Relaxed structures: BaPbWO6

Hydrostatic pressure was applied to BaPbWO6. The atoms and the lattice relaxed at each pressure.

BaPbWO6 (P312), at 2 GPa, relaxed in r2SCAN:
{"group": "P312", "cell": {"a": 5.521, "c": 5.47}, "sites": [["Ba", "1a", 0, 0, 0], ["O", "6l", 0.4077, 0.0312, 0.2942], ["Pb", "1d", "1/3", "2/3", 0.5], ["W", "1f", "2/3", "1/3", 0.5]]}

BaPbWO6 (P312), at 2 GPa, relaxed in PBEsol:
{"group": "P312", "cell": {"a": 5.515, "c": 5.415}, "sites": [["Ba", "1a", 0, 0, 0], ["O", "6l", 0.4061, 0.0321, 0.2915], ["Pb", "1d", "1/3", "2/3", 0.5], ["W", "1f", "2/3", "1/3", 0.5]]}

BaPbWO6 (P312), at 4 GPa, relaxed in r2SCAN:
{"group": "P312", "cell": {"a": 5.507, "c": 5.359}, "sites": [["Ba", "1a", 0, 0, 0], ["O", "6l", 0.4087, 0.0308, 0.2899], ["Pb", "1d", "1/3", "2/3", 0.5], ["W", "1f", "2/3", "1/3", 0.5]]}

BaPbWO6 (P312), at 4 GPa, relaxed in PBEsol:
{"group": "P312", "cell": {"a": 5.501, "c": 5.303}, "sites": [["Ba", "1a", 0, 0, 0], ["O", "6l", 0.4071, 0.0315, 0.2871], ["Pb", "1d", "1/3", "2/3", 0.5], ["W", "1f", "2/3", "1/3", 0.5]]}

BaPbWO6 (P312), at 6 GPa, relaxed in r2SCAN:
{"group": "P312", "cell": {"a": 5.496, "c": 5.256}, "sites": [["Ba", "1a", 0, 0, 0], ["O", "6l", 0.4098, 0.0303, 0.2858], ["Pb", "1d", "1/3", "2/3", 0.5], ["W", "1f", "2/3", "1/3", 0.5]]}

BaPbWO6 (P312), at 6 GPa, relaxed in PBEsol:
{"group": "P312", "cell": {"a": 5.49, "c": 5.196}, "sites": [["Ba", "1a", 0, 0, 0], ["O", "6l", 0.4084, 0.0311, 0.2827], ["Pb", "1d", "1/3", "2/3", 0.5], ["W", "1f", "2/3", "1/3", 0.5]]}
